GeSnSi4N8 (Pm)

This crystal was built from GeSi5N8 (Pm; itself made from Si3N4 by substitution) by replacing 20% of the Si by Sn in an ordered pattern.

Our DFT code relaxed the cell in PBE, with our DFT code's soft PAW datasets, plane waves to 420 eV, Gaussian smearing of 0.02 eV. That geometry also served for the hybrid HSE06@PBE (GPAW). A copy was also relaxed with the machine-learned potential MACE-MPA-0.

Computing times, on virtual CPUs of a shared Intel Xeon (Granite Rapids) server
Method | k-points | One run
PBE (our DFT code) | 4×9×4 | 2.1 min on 1 CPU
HSE06@PBE (GPAW) | 2×5×2 | not given
MACE-MPA-0 | n/a | under 1 s on 1 CPU
One run is the wall time to compute the 14-atom cell from scratch, at fixed geometry with those k-points, plus any analysis of its bands, orbitals and charges, which differs between methods.

The crystal is monoclinic, Pm (No. 6), with a = 7.890 Å, b = 3.038 Å, c = 7.966 Å, β = 119.3°. Its sites are N 1a (0.350, 0, 0.663), 1b (0.668, 1/2, 0.326), 1a (0.937, 0, 0.638), 1b (0.288, 1/2, 0.007), 1b (0.678, 1/2, 0.706), 1a (0.362, 0, 0.322), 1b (0.020, 1/2, 0.312), 1a (0.696, 0, 0.026); Sn 1a (0.227, 0, 0.832); Si 1b (0.421, 1/2, 0.250), 1b (0.810, 1/2, 0.578), 1a (0.603, 0, 0.769), 1b (0.764, 1/2, 0.168); Ge 1a (0.176, 0, 0.400).

At 0 K, MACE-MPA-0 finds no imaginary vibration in a supercell of 56 atoms. Its PBE energy of mixing from GeSi5N8 and GeSn5N8 in the Pm structure is +69 meV/atom.

Property | Method and value
Band gap (eV) | PBE gives 2.64, HSE06@PBE gives 4.06
Formation energy (eV/atom) | PBE gives −0.564, MACE-MPA-0 gives −0.693
Volume per atom (Å³) | PBE gives 11.90, MACE-MPA-0 gives 11.85
Bulk modulus (GPa) | MACE-MPA-0 gives 167
Harmonic-mean electron mass (m_e) | PBE gives 0.413

In PBE the gap is indirect; the valence edge is mainly N p.